Relaxed structures: AlBiSe

In AlBiSe, every Se atom was replaced by S or Te. Each began in the structure of AlBiSe, and the atoms and the lattice relaxed within its symmetry.

AlBiSe (Cmc21), unstable to distortion according to a learned potential, relaxed in PBEsol (GPAW):
{"group": "Cmc2_1", "cell": {"a": 3.54, "b": 15.732, "c": 6.151}, "sites": [["Al", "4a", 0, 0.1942, 0.9514], ["Bi", "4a", 0, 0.0202, 0.0078], ["Se", "4a", 0, 0.2081, 0.5473]]}

AlBiS (Cmc21), unstable to distortion according to a learned potential, relaxed in PBEsol (GPAW):
{"group": "Cmc2_1", "cell": {"a": 3.431, "b": 15.328, "c": 6.112}, "sites": [["Al", "4a", 0, 0.1962, 0.9489], ["Bi", "4a", 0, 0.0179, 0.9924], ["S", "4a", 0, 0.2164, 0.5653]]}

AlBiTe (Cmc21), unstable to distortion according to a learned potential, relaxed in PBEsol (GPAW):
{"group": "Cmc2_1", "cell": {"a": 3.756, "b": 16.384, "c": 6.252}, "sites": [["Al", "4a", 0, 0.188, 0.9599], ["Bi", "4a", 0, 0.0204, 0.0189], ["Te", "4a", 0, 0.203, 0.5279]]}

AlBiTe (Cmc21), held on the lattice of AlBiSe, relaxed in r2SCAN (VASP):
{"group": "Cmc2_1", "cell": {"a": 3.585, "b": 15.863, "c": 6.255}, "sites": [["Al", "4a", 0, 0.1868, 0.9522], ["Bi", "4a", 0, 0.0187, 0.0271], ["Te", "4a", 0, 0.2, 0.5273]]}

AlBiTe (Cmc21), held on the lattice of AlBiSe, relaxed in PBEsol (GPAW):
{"group": "Cmc2_1", "cell": {"a": 3.54, "b": 15.736, "c": 6.149}, "sites": [["Al", "4a", 0, 0.1842, 0.9543], ["Bi", "4a", 0, 0.0154, 0.0346], ["Te", "4a", 0, 0.1978, 0.5177]]}
